Tetragonal GaAl4N5 from first principles

This crystal was built from GaAl4As5 (I-4; itself made from AlAs by substitution) by replacing As by N.

Structure relaxed by r2SCAN in our DFT code. Also run on that structure: the hybrid HSE06 (VASP). Relaxed separately: PBEsol (our DFT code).

Computing times, on virtual CPUs of a shared AMD EPYC server
Method | k-points | One run
r2SCAN (our DFT code) | 5×5×5 | 19 s on 1 CPU
PBEsol (our DFT code) | 5×5×5 | 14 s on 1 CPU
LAK (VASP) | 5×5×5 | not given
DD-PBE0 (VASP) | 3×3×3 | not given
HSE06 (VASP) | 3×3×3 | not given
One run is the wall time to compute the 10-atom cell from scratch, at fixed geometry with those k-points, plus any analysis of its bands, orbitals and charges, which differs between methods. One run of DD-PBE0 (VASP) leaves out the run for its permittivity.

For the thermal conductivity, force constants were fitted to randomly displaced supercells, with k-meshes of their own, for the phonons' Boltzmann equation with three-phonon, four-phonon and isotope scattering. The crystal is perfect, ordered and at its 0 K volume, and conduction and scattering by electrons are left out. With r2SCAN or PBEsol, half of about 90 measured crystals came within a fifth and nine in ten within a factor of 2, not counting the softest and most anharmonic, for which no value is given. A random alloy can conduct several times less than an ordered one, and tens of times less if its masses differ widely. A learned potential lacks long-range dipole forces, and is typically 10 to 25% from DFT.

The crystal is tetragonal (I-4). Its primitive cell in extended XYZ format, in Å:
10
Lattice="-3.4741 3.4741 2.1979 3.4741 -3.4741 2.1979 3.4741 3.4741 -2.1979" pbc="T T T"
Al 2.783 2.092 1.098
Al 2.092 4.165 -1.098
Al 1.382 -0.691 1.1
Al 0.691 1.382 3.296
Ga 0 3.474 1.099
N 0 0 2.198
N 2.758 -1.423 2.166
N 2.051 0.716 0.032
N 1.423 2.758 2.23
N 0.716 4.897 -0.032

Method | Band gap (eV) | Formation energy (eV/atom) | Volume per atom (Å³) | Mean lattice thermal conductivity at 300 K (W/(m K))
r2SCAN | 3.96 | −1.418 | 10.61 | 103.7
HSE06 | 4.61 | n/a | n/a | n/a
PBEsol | 3.25 | −1.277 | 10.66 | 94.7

In r2SCAN the gap is indirect; the valence edge is mainly N p; the conduction edge is mainly Al p and N s.

At 0 K, r2SCAN finds no imaginary vibration at the zone centre.